Crystal record: Zr6MnPb2 (P-62m)

This crystal was built from Zr6MnSn2 (P-62m) by replacing Sn by Pb.

Method
The DFT code relaxed the cell in r2SCAN, with the DFT code's soft PAW datasets, plane waves to 500 eV, Gaussian smearing of 0.1 eV. A copy was also relaxed with the hybrid HSE06, PBEsol and the machine-learned potential PET-OMat-S.

Computing times, on virtual CPUs of a shared AMD EPYC server
Method | k-points | One run
r2SCAN | 5×5×9 | 91 s on 1 CPU
PBEsol | 5×5×9 | 44 s on 1 CPU
HISS | 5×5×9 | 2 min on 8 CPUs
HSE06 | 5×5×9 | 1.7 min on 8 CPUs
PET-OMat-S | n/a | under 1 s on 1 CPU
PBEsol+DMFT (w2dynamics) | 10×6×6 | not given
One run is the wall time to compute the 9-atom cell from scratch, at fixed geometry with those k-points, plus any analysis of its bands, orbitals and charges, which differs between methods. DMFT's k-points and times are for primitive cells, which can have fewer atoms, and one run covers its bands and all the iterations of its loop.

The properties listed below are for a state with no moment on Mn. The formation energy's elemental references include antiferromagnetic fcc Mn. HSE06 tends to make a metal's bands too wide and its moments too large, so a GGA is often nearer to measurement. The density of states is a broadened average over interpolated bands, and can be 20% or more from the value at the Fermi level itself.

Properties
Property | r2SCAN | HSE06 | PBEsol | PET-OMat-S
Formation energy (eV/atom) | −0.223 | −0.059 | −0.250 | −0.227
Volume per atom (Å³) | 22.07 | 21.98 | 21.35 | 22.19
Bulk modulus (GPa) | 104 | n/a | 107 | 95
Density of states within 0.4 eV of E_F (states/eV per atom) | 0.98 | 0.74 | 1.04 | n/a
Shear modulus (GPa) | 22 | n/a | 39 | 47

It has no band gap in r2SCAN, and the states at the Fermi level are mainly Zr d. It has none in HISS or HSE06 either. Dynamical mean-field theory (PBEsol+DMFT in w2dynamics; U = 6 eV and J = 0.76 eV on Mn d) describes the paramagnet at 600 K. Such results depend on U and J. The paramagnet is a Fermi liquid. It has a mass enhancement of 1.1 and no large unscreened d moment.

Stability
At 0 K, PBEsol finds no imaginary vibration at the zone centre.

Structure
Hexagonal, P-62m (No. 189), with a = 8.071 Å, c = 3.521 Å
Mn 1a (0, 0, 0)
Zr 3f (0, 0.6175, 0), 3g (0, 0.2378, 1/2)
Pb 2d (1/3, 2/3, 1/2)